Relaxed structures: BS

In BS, every S atom was replaced by Se or Te. Each began in the structure of BS, and the atoms and the lattice relaxed within its symmetry.

BS (R3m), relaxed in SCAN+rVV10 (VASP):
{"group": "R3m", "cell": {"a": 3.027, "c": 20.689}, "sites": [["B", "3a", 0, 0, 0.0705], ["B", "3a", 0, 0, 0.9873], ["S", "3a", 0, 0, 0.28], ["S", "3a", 0, 0, 0.4445]]}

BS (R3m), relaxed in vdW-DF-cx (SIESTA):
{"group": "R3m", "cell": {"a": 3.05, "c": 20.275}, "sites": [["B", "3a", 0, 0, 0.003], ["B", "3a", 0, 0, 0.917], ["S", "3a", 0, 0, 0.5412], ["S", "3a", 0, 0, 0.7121]]}

BSe (R3m), relaxed in rev-vdW-DF2 (Quantum ESPRESSO):
{"group": "R3m", "cell": {"a": 3.242, "c": 21.386}, "sites": [["B", "3a", 0, 0, 0.0689], ["B", "3a", 0, 0, 0.989], ["Se", "3a", 0, 0, 0.2782], ["Se", "3a", 0, 0, 0.4464]]}

BSe (R3m), relaxed in LDA (VASP):
{"group": "R3m", "cell": {"a": 3.206, "c": 21.243}, "sites": [["B", "3a", 0, 0, 0.0689], ["B", "3a", 0, 0, 0.989], ["Se", "3a", 0, 0, 0.2784], ["Se", "3a", 0, 0, 0.4462]]}

BSe (R3m), relaxed in SCAN+rVV10 (VASP):
{"group": "R3m", "cell": {"a": 3.231, "c": 21.643}, "sites": [["B", "3a", 0, 0, 0.9206], ["B", "3a", 0, 0, 0.9994], ["Se", "3a", 0, 0, 0.5441], ["Se", "3a", 0, 0, 0.7092]]}

BSe (R3m), relaxed in vdW-DF-cx (SIESTA):
{"group": "R3m", "cell": {"a": 3.268, "c": 21.299}, "sites": [["B", "3a", 0, 0, 0.0695], ["B", "3a", 0, 0, 0.9883], ["Se", "3a", 0, 0, 0.2769], ["Se", "3a", 0, 0, 0.4477]]}

BTe (R3m), relaxed in r2SCAN+rVV10 (VASP):
{"group": "R3m", "cell": {"a": 3.549, "c": 22.996}, "sites": [["B", "3a", 0, 0, 0.9228], ["B", "3a", 0, 0, 0.9972], ["Te", "3a", 0, 0, 0.5438], ["Te", "3a", 0, 0, 0.7095]]}

BTe (R3m), relaxed in rev-vdW-DF2 (Quantum ESPRESSO):
{"group": "R3m", "cell": {"a": 3.564, "c": 22.901}, "sites": [["B", "3a", 0, 0, 0.9227], ["B", "3a", 0, 0, 0.9973], ["Te", "3a", 0, 0, 0.5431], ["Te", "3a", 0, 0, 0.7102]]}

BTe (R3m), relaxed in LDA (VASP):
{"group": "R3m", "cell": {"a": 3.511, "c": 22.483}, "sites": [["B", "3a", 0, 0, 0.0666], ["B", "3a", 0, 0, 0.9912], ["Te", "3a", 0, 0, 0.2781], ["Te", "3a", 0, 0, 0.4465]]}

BTe (R3m), relaxed in SCAN+rVV10 (VASP):
{"group": "R3m", "cell": {"a": 3.54, "c": 23.141}, "sites": [["B", "3a", 0, 0, 0.9232], ["B", "3a", 0, 0, 0.9968], ["Te", "3a", 0, 0, 0.5444], ["Te", "3a", 0, 0, 0.7089]]}

BTe (R3m), relaxed in vdW-DF-cx (SIESTA):
{"group": "R3m", "cell": {"a": 3.574, "c": 22.553}, "sites": [["B", "3a", 0, 0, 0.0673], ["B", "3a", 0, 0, 0.9906], ["Te", "3a", 0, 0, 0.2768], ["Te", "3a", 0, 0, 0.4478]]}

BSe (R3m), held on the lattice of BS, relaxed in r2SCAN+rVV10 (VASP) (doubtful: two programs disagree under rev-vdW-DF2):
{"group": "R3m", "cell": {"a": 3.033, "c": 20.622}, "sites": [["B", "3a", 0, 0, 0.0699], ["B", "3a", 0, 0, 0.988], ["Se", "3a", 0, 0, 0.2744], ["Se", "3a", 0, 0, 0.4502]]}

BSe (R3m), held on the lattice of BS, relaxed in rev-vdW-DF2 (Quantum ESPRESSO) (doubtful: two programs disagree under rev-vdW-DF2):
{"group": "R3m", "cell": {"a": 3.043, "c": 20.53}, "sites": [["B", "3a", 0, 0, 0.0701], ["B", "3a", 0, 0, 0.9878], ["Se", "3a", 0, 0, 0.2737], ["Se", "3a", 0, 0, 0.4509]]}

BSe (R3m), held on the lattice of BS, relaxed in LDA (VASP):
{"group": "R3m", "cell": {"a": 3.001, "c": 20.418}, "sites": [["B", "3a", 0, 0, 0.001], ["B", "3a", 0, 0, 0.9189], ["Se", "3a", 0, 0, 0.538], ["Se", "3a", 0, 0, 0.7153]]}

BSe (R3m), held on the lattice of BS, relaxed in SCAN+rVV10 (VASP):
{"group": "R3m", "cell": {"a": 3.027, "c": 20.687}, "sites": [["B", "3a", 0, 0, 0.0008], ["B", "3a", 0, 0, 0.9193], ["Se", "3a", 0, 0, 0.5392], ["Se", "3a", 0, 0, 0.714]]}

BSe (R3m), held on the lattice of BS, relaxed in vdW-DF-cx (SIESTA):
{"group": "R3m", "cell": {"a": 3.051, "c": 20.281}, "sites": [["B", "3a", 0, 0, 0.002], ["B", "3a", 0, 0, 0.918], ["Se", "3a", 0, 0, 0.536], ["Se", "3a", 0, 0, 0.7173]]}
